Relaxed structures: BaAl2S4

In BaAl2S4, every Ba atom was replaced by Ca or Sr. Each began in the structure of BaAl2S4, and the atoms and the lattice relaxed within its symmetry.

SrAl2S4 (I422), held on the lattice of BaAl2S4, relaxed in r2SCAN (VASP):
{"group": "I422", "cell": {"a": 7.812, "c": 5.89}, "sites": [["Al", "4c", 0, 0.5, 0], ["S", "8j", 0.1559, 0.3441, 0.75], ["Sr", "2a", 0, 0, 0]]}
